Relaxed structures: C12H20CoN2O12

Hydrostatic pressure was applied to C12H20CoN2O12. The atoms and the lattice relaxed at each pressure.

C12H20CoN2O12 (C2/m), spin-polarized, relaxed in rVV10:
{"group": "C2/m", "cell": {"a": 11.935, "b": 9.474, "c": 7.668, "beta": 94.14}, "sites": [["C", "4i", 0.0003, 0.5, 0.7667], ["C", "4i", 0.1233, 0.5, 0.2902], ["C", "8j", 0.0597, 0.3731, 0.7939], ["C", "8j", 0.1724, 0.3748, 0.8506], ["Co", "2c", 0, 0, 0.5], ["H", "4i", 0.0561, 0, 0.1672], ["H", "4i", 0.0809, 0, 0.8524], ["H", "8j", 0.0192, 0.2713, 0.7715], ["H", "8j", 0.135, 0.2325, 0.4258], ["H", "8j", 0.2018, 0.1334, 0.5703], ["H", "8j", 0.224, 0.281, 0.8699], ["N", "4i", 0.2269, 0.5, 0.8836], ["O", "4i", 0.0139, 0, 0.7689], ["O", "4i", 0.1671, 0, 0.0515], ["O", "8j", 0.1274, 0.1524, 0.5069], ["O", "8j", 0.1723, 0.381, 0.3112]]}

C12H20CoN2O12 (C2/m), spin-polarized, relaxed in r2SCAN+rVV10:
{"group": "C2/m", "cell": {"a": 11.439, "b": 9.707, "c": 7.495, "beta": 90.62}, "sites": [["C", "4i", 0.0021, 0.5, 0.7572], ["C", "4i", 0.1273, 0.5, 0.6994], ["C", "8j", 0.0577, 0.377, 0.2138], ["C", "8j", 0.1706, 0.3788, 0.1525], ["Co", "2c", 0, 0, 0.5], ["H", "4i", 0.0487, 0, 0.838], ["H", "4i", 0.0925, 0, 0.1558], ["H", "8j", 0.0168, 0.278, 0.237], ["H", "8j", 0.1374, 0.2327, 0.5832], ["H", "8j", 0.2028, 0.1297, 0.4512], ["H", "8j", 0.2226, 0.2877, 0.1297], ["N", "4i", 0.2246, 0.5, 0.1169], ["O", "4i", 0.0245, 0, 0.233], ["O", "4i", 0.1715, 0, 0.952], ["O", "8j", 0.1352, 0.1405, 0.5304], ["O", "8j", 0.1767, 0.3852, 0.6788]]}

C12H20CoN2O12 (C2/m), at 0.5 GPa, spin-polarized, relaxed in rVV10:
{"group": "C2/m", "cell": {"a": 11.91, "b": 9.39, "c": 7.572, "beta": 93.74}, "sites": [["C", "4i", 0.0009, 0.5, 0.2322], ["C", "4i", 0.1248, 0.5, 0.2863], ["C", "8j", 0.0585, 0.372, 0.7945], ["C", "8j", 0.1714, 0.3736, 0.8504], ["Co", "2c", 0, 0, 0.5], ["H", "4i", 0.0563, 0, 0.1648], ["H", "4i", 0.0816, 0, 0.8544], ["H", "8j", 0.0179, 0.2692, 0.7726], ["H", "8j", 0.1363, 0.2331, 0.4226], ["H", "8j", 0.2014, 0.134, 0.5714], ["H", "8j", 0.2231, 0.279, 0.8694], ["N", "4i", 0.2258, 0.5, 0.8833], ["O", "4i", 0.0144, 0, 0.7707], ["O", "4i", 0.1682, 0, 0.0514], ["O", "8j", 0.1277, 0.1529, 0.5056], ["O", "8j", 0.1742, 0.3801, 0.3061]]}

C12H20CoN2O12 (C2/m), at 0.5 GPa, spin-polarized, relaxed in r2SCAN+rVV10 (doubtful: it relaxed to a cell whose proportions differ from the given one's by over 8%):
{"group": "C2/m", "cell": {"a": 11.345, "b": 9.666, "c": 7.425, "beta": 91.58}, "sites": [["C", "4i", 0.0033, 0.5, 0.7571], ["C", "4i", 0.1291, 0.5, 0.7006], ["C", "8j", 0.0565, 0.3764, 0.2137], ["C", "8j", 0.1696, 0.3782, 0.1516], ["Co", "2c", 0, 0, 0.5], ["H", "4i", 0.0479, 0, 0.8408], ["H", "4i", 0.095, 0, 0.1566], ["H", "8j", 0.0155, 0.277, 0.2367], ["H", "8j", 0.1384, 0.2335, 0.5861], ["H", "8j", 0.2024, 0.1299, 0.4526], ["H", "8j", 0.2216, 0.2867, 0.1283], ["N", "4i", 0.2235, 0.5, 0.1157], ["O", "4i", 0.0262, 0, 0.2324], ["O", "4i", 0.1726, 0, 0.9541], ["O", "8j", 0.1366, 0.14, 0.5353], ["O", "8j", 0.179, 0.3848, 0.6807]]}

C12H20CoN2O12 (C2/m), at 1 GPa, spin-polarized, relaxed in rVV10:
{"group": "C2/m", "cell": {"a": 11.745, "b": 9.441, "c": 7.453, "beta": 91.55}, "sites": [["C", "4i", 0.0024, 0.5, 0.2356], ["C", "4i", 0.1269, 0.5, 0.2877], ["C", "8j", 0.0572, 0.3726, 0.7914], ["C", "8j", 0.17, 0.3743, 0.8493], ["Co", "2c", 0, 0, 0.5], ["H", "4i", 0.0543, 0, 0.1594], ["H", "4i", 0.0859, 0, 0.853], ["H", "8j", 0.0166, 0.2704, 0.7693], ["H", "8j", 0.1384, 0.2344, 0.4171], ["H", "8j", 0.2018, 0.1335, 0.5653], ["H", "8j", 0.2216, 0.28, 0.8699], ["N", "4i", 0.2241, 0.5, 0.8834], ["O", "4i", 0.0179, 0, 0.7724], ["O", "4i", 0.1707, 0, 0.0483], ["O", "8j", 0.1303, 0.1492, 0.4933], ["O", "8j", 0.1769, 0.381, 0.3061]]}

C12H20CoN2O12 (C2/m), at 1 GPa, spin-polarized, relaxed in r2SCAN+rVV10:
{"group": "C2/m", "cell": {"a": 11.364, "b": 9.581, "c": 7.332, "beta": 91.59}, "sites": [["C", "4i", 0.0044, 0.5, 0.7578], ["C", "4i", 0.1305, 0.5, 0.7044], ["C", "8j", 0.0555, 0.3753, 0.2138], ["C", "8j", 0.1688, 0.3771, 0.1526], ["Co", "2c", 0, 0, 0.5], ["H", "4i", 0.0483, 0, 0.8431], ["H", "4i", 0.0948, 0, 0.1533], ["H", "8j", 0.0144, 0.275, 0.2362], ["H", "8j", 0.1396, 0.2343, 0.5888], ["H", "8j", 0.2017, 0.1308, 0.4501], ["H", "8j", 0.2207, 0.2848, 0.1294], ["N", "4i", 0.2227, 0.5, 0.1169], ["O", "4i", 0.0261, 0, 0.2299], ["O", "4i", 0.1735, 0, 0.9529], ["O", "8j", 0.1361, 0.141, 0.534], ["O", "8j", 0.1807, 0.3839, 0.6859]]}

C12H20CoN2O12 (C2/m), at 1.5 GPa, spin-polarized, relaxed in rVV10:
{"group": "C2/m", "cell": {"a": 11.438, "b": 9.586, "c": 7.382, "beta": 91.57}, "sites": [["C", "4i", 0.0031, 0.5, 0.7593], ["C", "4i", 0.1291, 0.5, 0.7066], ["C", "8j", 0.0568, 0.3745, 0.2121], ["C", "8j", 0.1699, 0.3762, 0.1507], ["Co", "2c", 0, 0, 0.5], ["H", "4i", 0.0494, 0, 0.844], ["H", "4i", 0.0948, 0, 0.1536], ["H", "8j", 0.0158, 0.2737, 0.2346], ["H", "8j", 0.1398, 0.2354, 0.5886], ["H", "8j", 0.2025, 0.1318, 0.4474], ["H", "8j", 0.2216, 0.2833, 0.1277], ["N", "4i", 0.2237, 0.5, 0.1148], ["O", "4i", 0.0252, 0, 0.23], ["O", "4i", 0.1717, 0, 0.9562], ["O", "8j", 0.1373, 0.1414, 0.5328], ["O", "8j", 0.18, 0.383, 0.6886]]}

C12H20CoN2O12 (C2/m), at 1.5 GPa, spin-polarized, relaxed in r2SCAN+rVV10:
{"group": "C2/m", "cell": {"a": 11.332, "b": 9.533, "c": 7.27, "beta": 91.95}, "sites": [["C", "4i", 0.0052, 0.5, 0.7577], ["C", "4i", 0.1317, 0.5, 0.706], ["C", "8j", 0.0547, 0.3746, 0.214], ["C", "8j", 0.1681, 0.3765, 0.1527], ["Co", "2c", 0, 0, 0.5], ["H", "4i", 0.048, 0, 0.8449], ["H", "4i", 0.0959, 0, 0.1523], ["H", "8j", 0.0135, 0.2738, 0.236], ["H", "8j", 0.1402, 0.235, 0.5904], ["H", "8j", 0.2011, 0.1312, 0.4494], ["H", "8j", 0.2201, 0.2838, 0.1292], ["N", "4i", 0.222, 0.5, 0.1171], ["O", "4i", 0.0268, 0, 0.2288], ["O", "4i", 0.174, 0, 0.953], ["O", "8j", 0.1365, 0.1411, 0.5355], ["O", "8j", 0.1822, 0.3835, 0.6884]]}

C12H20CoN2O12 (C2/m), at 2 GPa, spin-polarized, relaxed in rVV10:
{"group": "C2/m", "cell": {"a": 11.402, "b": 9.552, "c": 7.32, "beta": 92.0}, "sites": [["C", "4i", 0.0038, 0.5, 0.7588], ["C", "4i", 0.1301, 0.5, 0.7075], ["C", "8j", 0.056, 0.374, 0.2126], ["C", "8j", 0.1692, 0.3758, 0.1511], ["Co", "2c", 0, 0, 0.5], ["H", "4i", 0.0491, 0, 0.8458], ["H", "4i", 0.0958, 0, 0.1529], ["H", "8j", 0.015, 0.2729, 0.2348], ["H", "8j", 0.1404, 0.2359, 0.5904], ["H", "8j", 0.2021, 0.132, 0.4473], ["H", "8j", 0.2209, 0.2825, 0.1276], ["N", "4i", 0.223, 0.5, 0.115], ["O", "4i", 0.026, 0, 0.229], ["O", "4i", 0.1724, 0, 0.9564], ["O", "8j", 0.1378, 0.1412, 0.5348], ["O", "8j", 0.1813, 0.3827, 0.6902]]}

C12H20CoN2O12 (C2/m), at 2 GPa, spin-polarized, relaxed in r2SCAN+rVV10:
{"group": "C2/m", "cell": {"a": 11.312, "b": 9.498, "c": 7.203, "beta": 92.25}, "sites": [["C", "4i", 0.0058, 0.5, 0.7573], ["C", "4i", 0.1325, 0.5, 0.7069], ["C", "8j", 0.0541, 0.3741, 0.2144], ["C", "8j", 0.1676, 0.376, 0.1531], ["Co", "2c", 0, 0, 0.5], ["H", "4i", 0.0479, 0, 0.8468], ["H", "4i", 0.0967, 0, 0.151], ["H", "8j", 0.0128, 0.273, 0.236], ["H", "8j", 0.1407, 0.2355, 0.592], ["H", "8j", 0.2008, 0.1315, 0.4491], ["H", "8j", 0.2195, 0.283, 0.1292], ["N", "4i", 0.2215, 0.5, 0.1175], ["O", "4i", 0.0274, 0, 0.2274], ["O", "4i", 0.1746, 0, 0.9528], ["O", "8j", 0.1367, 0.1412, 0.5366], ["O", "8j", 0.1833, 0.3831, 0.69]]}
